TaMo3Se6Te2 (P-6m2)

The starting structure is that of MoSe2 (P6_3/mmc), with 1/4 of the Se replaced by Te and 1/4 of the Mo replaced by Ta in one ordered arrangement.

Method
Structure relaxed by r2SCAN+rVV10 in our DFT code. Relaxed separately: rVV10 (our DFT code).

Computing times, on virtual CPUs of a shared AMD EPYC server
Method | k-points | One run
r2SCAN+rVV10 (our DFT code) | 10×10×1 | 91 s on 1 CPU
r2SCAN+rVV10 (VASP) | 10×10×1 | not given
rVV10 (our DFT code) | 10×10×1 | 62 s on 1 CPU
r2SCAN (our DFT code) | 10×10×1 | 66 s on 1 CPU
rMS-RPBEl (VASP) | 10×10×1 | not given
HSE06 (our DFT code) | 10×10×1 | 3.3 min on 6 CPUs
HISS (our DFT code) | 10×10×1 | 82 s on 6 CPUs
One run is the wall time to compute the 12-atom cell from scratch, at fixed geometry with those k-points, plus any analysis of its bands, orbitals and charges, which differs between methods.

The density of states is a broadened average over interpolated bands, and can be 20% or more from the value at the Fermi level itself.

Structure
The crystal is hexagonal (P-6m2). Its primitive cell in extended XYZ format, in Å:
12
Lattice="3.3591 0 0 -1.6796 2.9091 0 0 0 27.0339" pbc="T T T"
Se 0 0 8.66
Se 0 0 5.38
Se 0 0 21.654
Se 0 1.939 15.156
Se 0 0 18.374
Se 0 1.939 11.877
Mo 0 1.939 7.02
Mo 0 1.939 20.014
Mo 0 0 13.517
Te 0 1.939 1.994
Te 0 1.939 25.039
Ta 0 0 0

Properties
Method | Formation energy (eV/atom) | Bulk modulus (GPa) | Density of states within 0.4 eV of E_F (states/eV per atom) | Shear modulus (GPa)
r2SCAN+rVV10 | −0.610 | n/a | 0.26 | n/a
rVV10 | −0.459 | 44 | 0.28 | 19

Stability
At 0 K, rVV10 finds no imaginary vibration at the zone centre.